Relaxed structures from a DFT study of interstitial Al in BN (F-43m)

They can include metastable forms and reference structures, such as a clean host or a free molecule. Learned potentials proposed many of the starting structures, and made any amorphous part.

A periodic cell (AlB64N64, charge -1), relaxed in DD-RSH-CAM:
129
Lattice="-7.2194 0 7.2194 0 7.2194 7.2194 -7.2194 7.2194 0" pbc="T T T"
B -1.812 1.799 0.031
B -3.604 3.607 0.028
B -5.42 5.399 0.036
B -3.607 1.798 1.839
B -5.411 3.603 1.83
B -1.815 3.604 1.836
B -7.209 5.404 1.834
B -3.625 5.407 1.828
B -9.015 7.212 1.834
B -5.419 7.198 1.837
B -7.225 9.012 1.838
N -2.706 2.693 2.743
N -4.51 4.489 2.743
N -6.311 6.306 2.736
N -8.087 8.114 2.71
B -7.23 3.608 3.627
B -3.621 3.581 3.648
B -9.002 5.409 3.64
B -5.411 5.404 3.633
B -1.815 5.393 3.629
B -10.793 7.225 3.642
B -7.197 7.2 3.636
B -3.603 7.204 3.628
B -8.963 9.009 3.599
B -5.397 9.012 3.629
B -7.195 10.821 3.629
N -9.741 8.056 4.424
N -4.694 2.737 4.467
N -6.333 4.519 4.532
N -2.705 4.482 4.541
N -8.062 6.284 4.519
N -4.501 6.3 4.533
N -6.285 8.109 4.529
N -8.074 9.923 4.528
B -4.277 1.788 5.438
B -9.024 3.606 5.436
B -5.491 3.642 5.441
B -10.799 5.378 5.422
B -7.211 5.408 5.434
B -3.603 5.389 5.434
B -5.398 7.201 5.439
B -1.812 7.2 5.434
B -7.167 9.008 5.447
B -3.603 9.014 5.438
B -5.399 10.824 5.44
B -7.225 12.614 5.44
B -8.984 7.209 5.457
B -8.946 10.859 5.452
B -10.088 8.784 5.731
N -9.817 6.16 6.239
N -6.399 2.747 6.35
N -8.108 4.492 6.342
N -4.502 4.481 6.328
N -6.289 6.292 6.343
N -2.706 6.299 6.34
N -12.224 8.136 6.283
N -4.5 8.109 6.341
N -6.285 9.924 6.344
N -8.078 11.748 6.34
N -8.005 8.104 6.356
N -9.687 10.047 6.426
Al -10.78 7.396 7.071
B -7.248 3.619 7.248
B -9.005 5.381 7.223
B -5.399 5.394 7.243
B -7.175 7.205 7.249
B -3.604 7.205 7.246
B -10.772 10.811 7.23
B -9.01 12.623 7.244
B -7.244 14.42 7.25
B -5.577 1.817 7.269
B -8.953 9.018 7.272
B -5.399 9.013 7.251
B -7.191 10.823 7.258
N -9.925 4.503 8.147
N -6.31 4.5 8.143
N -8.107 6.306 8.144
N -4.499 6.3 8.147
N -11.718 9.896 8.112
N -4.503 9.919 8.149
N -6.309 11.72 8.149
N -8.136 2.703 8.154
N -11.79 6.265 8.189
N -13.587 8.112 8.178
N -6.29 8.107 8.158
N -2.707 8.111 8.15
N -8.049 9.937 8.183
N -9.91 11.728 8.152
N -8.125 13.523 8.151
N -9.805 8.215 8.301
B -7.214 5.403 9.045
B -12.618 10.815 9.036
B -9.002 7.228 9.077
B -5.402 7.206 9.053
B -10.792 9.03 9.078
B -7.207 9.02 9.052
B -8.998 10.82 9.054
B -10.81 12.623 9.051
N -8.118 4.499 9.948
N -9.925 6.301 9.949
N -6.313 6.303 9.945
N -13.519 9.917 9.94
N -6.337 9.923 9.93
N -11.721 11.723 9.942
N -8.115 11.729 9.948
N -9.916 13.526 9.949
N -11.721 8.112 9.95
N -8.107 8.107 9.961
N -4.512 8.117 9.958
N -9.92 9.942 9.967
B -7.252 7.201 10.83
B -9.023 9.017 10.849
B -5.502 9.008 10.798
B -10.816 10.823 10.849
B -12.623 12.629 10.85
N -8.138 6.293 11.746
N -6.407 8.097 11.697
N -8.136 9.923 11.748
N -13.521 11.726 11.75
N -9.923 11.707 11.731
N -9.924 8.11 11.752
N -11.719 9.918 11.753
N -11.732 13.547 11.764
B -5.595 7.169 12.623
B -7.264 9.021 12.647
N -8.139 8.11 13.558
N -9.925 9.919 13.559
N -11.723 11.721 13.558
N -13.593 13.487 13.557

A periodic cell (AlB64N64, charge +1), relaxed in HSE06:
129
Lattice="-7.2194 0 7.2194 0 7.2194 7.2194 -7.2194 7.2194 0" pbc="T T T"
B -1.813 1.791 0.028
B -3.605 3.593 0.025
B -3.606 1.786 1.834
B -1.808 3.597 1.836
B -7.221 5.396 1.828
B -3.628 5.377 1.848
B -9.017 7.202 1.824
B -7.218 9.012 1.829
B -5.439 7.189 1.855
N -4.514 4.483 2.74
N -6.323 6.298 2.739
N -8.086 8.103 2.707
N -2.709 2.676 2.752
B -3.637 3.595 3.629
B -9.01 5.391 3.626
B -5.417 5.402 3.636
B -1.809 5.388 3.628
B -10.808 7.2 3.637
B -7.19 7.193 3.627
B -3.605 7.198 3.631
B -8.927 9.011 3.582
B -5.398 9.009 3.629
N -4.744 2.786 4.432
N -6.349 4.523 4.532
N -2.708 4.469 4.546
N -8.059 6.271 4.514
N -4.505 6.291 4.534
N -9.706 8.027 4.488
N -6.293 8.1 4.529
N -8.066 9.92 4.522
B -4.319 1.856 5.369
B -9.028 3.591 5.438
B -5.516 3.656 5.44
B -7.207 5.395 5.438
B -3.605 5.389 5.438
B -8.887 7.127 5.416
B -5.396 7.197 5.44
B -1.813 7.195 5.434
B -10.105 9.027 5.423
B -7.167 9.005 5.439
B -3.606 9.006 5.437
B -5.398 10.815 5.434
B -8.925 10.862 5.433
B -7.218 12.615 5.431
N -9.807 6.215 6.226
N -8.116 4.49 6.341
N -4.507 4.473 6.327
N -6.293 6.287 6.343
N -2.706 6.292 6.34
N -4.501 8.1 6.342
N -12.06 8.152 6.289
N -6.292 9.913 6.342
N -8.085 11.737 6.339
N -6.39 2.728 6.351
N -8.05 8.088 6.354
N -9.699 9.958 6.42
B -8.998 5.377 7.233
Al -10.85 7.23 7.215
B -3.604 7.198 7.245
B -5.396 9.003 7.246
B -10.805 10.808 7.244
B -9.017 12.619 7.242
B -7.241 14.418 7.244
B -5.542 1.825 7.276
B -7.251 3.609 7.253
B -5.404 5.39 7.251
B -7.176 7.188 7.257
B -8.883 9.028 7.319
B -7.19 10.817 7.251
B -5.439 12.589 7.255
N -9.93 4.496 8.146
N -6.315 4.493 8.144
N -8.108 6.298 8.143
N -4.501 6.294 8.148
N -11.726 9.901 8.122
N -4.505 9.909 8.15
N -9.919 11.711 8.141
N -6.322 11.704 8.145
N -8.125 13.517 8.145
N -8.135 2.694 8.155
N -11.833 6.21 8.233
N -13.571 8.106 8.163
N -6.293 8.099 8.155
N -2.706 8.103 8.15
N -9.809 8.215 8.225
N -8.057 9.929 8.173
B -7.213 5.395 9.048
B -7.208 9.005 9.049
B -12.625 10.818 9.043
B -5.417 10.808 9.042
B -10.819 12.616 9.049
B -8.997 7.21 9.066
B -5.404 7.192 9.054
B -10.803 9.033 9.067
B -9.01 10.818 9.053
N -8.117 4.493 9.949
N -9.929 6.296 9.946
N -6.315 6.297 9.948
N -11.72 8.103 9.943
N -13.518 9.913 9.939
N -6.351 9.911 9.918
N -11.722 11.717 9.944
N -8.122 11.717 9.945
N -8.117 8.1 9.953
N -4.508 8.115 9.968
N -9.922 9.928 9.957
N -9.919 13.522 9.952
B -7.251 7.19 10.835
B -5.519 9.004 10.785
B -14.404 10.824 10.839
B -10.819 10.814 10.849
B -7.238 10.817 10.845
B -12.624 12.62 10.844
B -9.029 9.006 10.852
N -8.135 6.287 11.747
N -6.391 8.092 11.714
N -11.721 9.912 11.749
N -8.137 9.914 11.747
N -13.518 11.723 11.748
N -9.921 11.704 11.735
N -9.928 8.102 11.751
N -11.727 13.539 11.761
B -5.544 7.167 12.619
B -10.804 12.595 12.63
B -7.266 9.012 12.652
N -8.138 8.102 13.559
N -9.928 9.91 13.559
N -11.721 11.718 13.558
N -13.571 13.497 13.556

A periodic cell (AlB64N64, charge +1), relaxed in DD-RSH-CAM:
129
Lattice="-7.2194 0 7.2194 0 7.2194 7.2194 -7.2194 7.2194 0" pbc="T T T"
B -1.813 1.791 0.028
B -3.605 3.593 0.025
B -3.606 1.786 1.834
B -1.808 3.597 1.835
B -7.222 5.396 1.828
B -3.629 5.377 1.848
B -9.018 7.202 1.824
B -7.218 9.011 1.829
B -5.439 7.188 1.855
N -4.514 4.482 2.74
N -6.323 6.298 2.739
N -8.086 8.104 2.707
N -2.708 2.676 2.752
B -3.637 3.595 3.629
B -9.01 5.391 3.626
B -5.417 5.402 3.636
B -1.808 5.388 3.628
B -10.808 7.2 3.637
B -7.19 7.192 3.628
B -3.605 7.198 3.631
B -8.925 9.01 3.582
B -5.397 9.009 3.629
N -4.746 2.784 4.434
N -6.349 4.524 4.532
N -2.708 4.469 4.547
N -8.059 6.271 4.515
N -4.505 6.291 4.534
N -9.704 8.029 4.489
N -6.293 8.1 4.529
N -8.065 9.92 4.521
B -4.32 1.856 5.369
B -9.029 3.591 5.438
B -5.517 3.656 5.439
B -7.207 5.395 5.437
B -3.605 5.389 5.439
B -8.886 7.127 5.415
B -5.396 7.197 5.44
B -1.814 7.195 5.433
B -10.106 9.027 5.423
B -7.166 9.005 5.44
B -3.607 9.006 5.437
B -5.397 10.815 5.434
B -8.923 10.862 5.434
B -7.218 12.615 5.432
N -9.808 6.216 6.227
N -8.117 4.49 6.341
N -4.508 4.474 6.327
N -6.293 6.288 6.343
N -2.706 6.292 6.339
N -4.5 8.1 6.342
N -12.06 8.152 6.288
N -6.292 9.913 6.342
N -8.085 11.737 6.339
N -6.39 2.728 6.351
N -8.049 8.087 6.354
N -9.696 9.956 6.419
B -8.998 5.377 7.232
Al -10.851 7.23 7.215
B -3.604 7.198 7.246
B -5.396 9.003 7.246
B -10.805 10.807 7.244
B -9.017 12.62 7.242
B -7.241 14.418 7.244
B -5.543 1.824 7.275
B -7.252 3.608 7.252
B -5.404 5.39 7.251
B -7.176 7.188 7.256
B -8.883 9.029 7.319
B -7.19 10.816 7.251
B -5.439 12.589 7.256
N -9.93 4.496 8.146
N -6.316 4.493 8.144
N -8.108 6.298 8.143
N -4.501 6.294 8.148
N -11.726 9.901 8.122
N -4.505 9.908 8.15
N -9.919 11.711 8.141
N -6.322 11.704 8.145
N -8.125 13.518 8.144
N -8.135 2.694 8.155
N -11.832 6.211 8.232
N -13.571 8.106 8.163
N -6.292 8.099 8.155
N -2.706 8.103 8.15
N -9.809 8.214 8.223
N -8.057 9.928 8.173
B -7.213 5.395 9.047
B -7.208 9.005 9.049
B -12.625 10.818 9.043
B -5.417 10.807 9.042
B -10.819 12.616 9.049
B -8.997 7.211 9.066
B -5.404 7.192 9.054
B -10.803 9.034 9.067
B -9.01 10.818 9.053
N -8.117 4.493 9.949
N -9.929 6.296 9.946
N -6.316 6.297 9.948
N -11.72 8.103 9.943
N -13.518 9.913 9.939
N -6.351 9.911 9.918
N -11.722 11.717 9.944
N -8.122 11.717 9.945
N -8.117 8.1 9.953
N -4.508 8.116 9.967
N -9.922 9.928 9.957
N -9.919 13.523 9.952
B -7.251 7.191 10.835
B -5.52 9.004 10.785
B -14.404 10.824 10.84
B -10.818 10.814 10.849
B -7.239 10.817 10.846
B -12.624 12.62 10.844
B -9.029 9.006 10.852
N -8.135 6.287 11.747
N -6.391 8.091 11.714
N -11.721 9.912 11.749
N -8.137 9.914 11.747
N -13.518 11.723 11.747
N -9.921 11.705 11.735
N -9.928 8.102 11.751
N -11.727 13.539 11.761
B -5.545 7.168 12.62
B -10.803 12.595 12.63
B -7.267 9.012 12.652
N -8.139 8.102 13.559
N -9.928 9.909 13.559
N -11.721 11.718 13.558
N -13.571 13.497 13.555

A periodic cell (AlB64N64, net moment 1 μB), relaxed in r2SCAN with forces of up to 0.20 eV/Å left:
129
Lattice="-7.2194 0 7.2194 0 7.2194 7.2194 -7.2194 7.2194 0" pbc="T T T"
B -0.037 1.828 1.796
B -1.831 3.621 1.813
N -6.309 6.305 2.223
N -4.487 4.481 2.53
N -8.2 8.186 2.641
N -2.749 2.736 2.713
B -5.457 5.444 2.924
B -3.627 0.013 3.617
B -5.436 1.827 3.618
B -1.834 1.82 3.596
B -3.652 3.64 3.603
B -0.026 3.614 3.617
B -1.84 5.423 3.617
Al -7.11 7.093 3.609
B -3.641 7.22 3.644
B -5.415 9.053 3.637
B -7.235 3.625 3.651
B -5.641 5.607 4.349
N -4.546 2.739 4.515
N -2.751 4.532 4.515
N -9.945 8.133 4.511
N -8.146 9.932 4.511
N -8.249 6.213 4.629
N -6.227 8.233 4.627
N -6.417 4.424 4.741
N -4.447 6.394 4.729
B -3.627 1.824 5.408
B -1.836 3.614 5.408
B -0.031 5.421 5.407
B -9.062 7.213 5.436
B -1.83 7.228 5.425
B -7.226 9.048 5.436
B -3.628 9.04 5.434
B -5.435 10.835 5.411
B -5.444 3.579 5.5
B -7.311 5.388 5.533
B -3.595 5.427 5.495
B -5.405 7.293 5.529
N -9.954 6.329 6.322
N -11.747 8.145 6.299
N -8.143 8.13 6.327
N -9.949 9.937 6.32
N -6.342 9.941 6.323
N -8.157 11.734 6.3
N -6.341 2.694 6.355
N -8.18 4.497 6.39
N -4.526 4.512 6.371
N -6.353 6.339 6.401
N -2.71 6.327 6.353
N -4.512 8.163 6.387
B -5.436 1.825 7.213
B -9.054 5.422 7.238
B -1.838 5.423 7.214
B -10.828 7.239 7.184
B -9.046 9.033 7.225
B -5.437 9.039 7.238
B -1.831 9.036 7.23
B -10.844 10.831 7.25
B -7.252 10.816 7.185
B -3.628 10.834 7.211
B -7.253 3.61 7.255
B -5.439 5.425 7.27
B -7.253 7.24 7.261
B -3.625 7.237 7.254
N -11.703 6.343 8.031
N -6.355 11.691 8.034
N -8.15 2.723 8.128
N -9.934 4.52 8.104
N -6.343 4.516 8.15
N -8.157 6.33 8.147
N -9.947 8.134 8.123
N -6.343 8.144 8.148
N -2.737 8.136 8.128
N -13.56 8.173 8.065
N -11.751 9.929 8.138
N -8.146 9.935 8.124
N -4.534 9.922 8.104
N -9.942 11.737 8.139
N -8.184 13.547 8.067
N -4.53 6.33 8.15
B -12.624 7.273 8.847
B -10.805 5.433 8.943
B -5.446 10.794 8.945
B -7.283 12.613 8.851
B -5.436 3.613 9.043
B -7.248 5.424 9.044
B -3.626 5.423 9.044
B -9.055 7.235 9.038
B -5.438 7.235 9.045
B -1.842 7.243 9.015
B -10.848 9.027 9.035
B -7.248 9.043 9.039
B -3.635 9.037 9.032
B -9.039 10.835 9.036
N -8.152 4.521 9.937
N -9.967 6.32 9.931
N -6.342 6.329 9.938
N -11.768 8.107 9.927
N -8.149 8.136 9.939
N -4.534 8.139 9.937
N -13.559 9.931 9.937
N -9.945 9.932 9.935
N -6.332 9.956 9.934
N -11.752 11.739 9.937
N -8.117 11.756 9.931
N -9.945 13.546 9.938
B -5.436 5.423 10.836
B -7.246 7.233 10.837
B -9.05 9.035 10.844
B -10.848 10.835 10.84
B -9.066 12.62 10.858
N -8.153 6.328 11.731
N -9.951 8.133 11.742
N -6.342 8.14 11.732
N -11.733 9.947 11.734
N -8.149 9.935 11.743
N -13.561 11.739 11.731
N -9.961 11.719 11.735
N -11.752 13.547 11.732
B -5.434 7.237 12.627
B -7.243 9.034 12.645
B -10.849 12.641 12.631
B -9.055 10.832 12.655
N -8.152 8.137 13.53
N -9.948 9.933 13.543
N -11.749 11.735 13.52
N -13.562 13.549 13.518
B -7.252 7.239 14.411
B -12.649 12.637 14.39
